Relaxed structures: HfZr3C3N

In HfZr3C3N, one Hf atom in 4 was replaced by Na or W. All runs used one cell of 32 atoms, in which the atoms and the lattice relaxed.

Na substituting for Hf in HfZr3C3N (R3m), 1 in 4, relaxed in PBEsol (VASP):
{"group": "R3m", "cell": {"a": 6.561, "c": 32.127}, "sites": [["C", "3a", 0, 0, 0.0005], ["C", "3a", 0, 0, 0.2479], ["C", "3a", 0, 0, 0.7523], ["C", "9b", 0.0029, 0.5014, 0.2486], ["C", "9b", 0.1672, 0.3345, 0.3331], ["C", "9b", 0.1737, 0.3474, 0.0839], ["Hf", "9b", 0.0014, 0.5007, 0.1242], ["N", "3a", 0, 0, 0.4986], ["N", "9b", 0.0155, 0.5078, 0.5016], ["Na", "3a", 0, 0, 0.1265], ["Zr", "3a", 0, 0, 0.3747], ["Zr", "3a", 0, 0, 0.6251], ["Zr", "3a", 0, 0, 0.8748], ["Zr", "9b", 0.0003, 0.5001, 0.625], ["Zr", "9b", 0.0025, 0.5013, 0.874], ["Zr", "9b", 0.1679, 0.3359, 0.7095]]}

W substituting for Hf in HfZr3C3N (R3m), 1 in 4, relaxed in PBEsol (VASP):
{"group": "R3m", "cell": {"a": 6.53, "c": 31.949}, "sites": [["C", "3a", 0, 0, 0.2519], ["C", "3a", 0, 0, 0.4996], ["C", "3a", 0, 0, 0.7471], ["C", "9b", 0.0005, 0.5002, 0.2521], ["C", "9b", 0.167, 0.334, 0.8328], ["C", "9b", 0.1729, 0.3459, 0.0798], ["Hf", "9b", 0.0042, 0.5021, 0.3745], ["N", "3a", 0, 0, 0.0015], ["N", "9b", 0.0006, 0.5003, 0.0018], ["W", "3a", 0, 0, 0.3806], ["Zr", "3a", 0, 0, 0.1233], ["Zr", "3a", 0, 0, 0.624], ["Zr", "3a", 0, 0, 0.8746], ["Zr", "9b", 0.001, 0.5005, 0.8747], ["Zr", "9b", 0.1667, 0.3335, 0.4583], ["Zr", "9b", 0.1675, 0.3349, 0.9585]]}
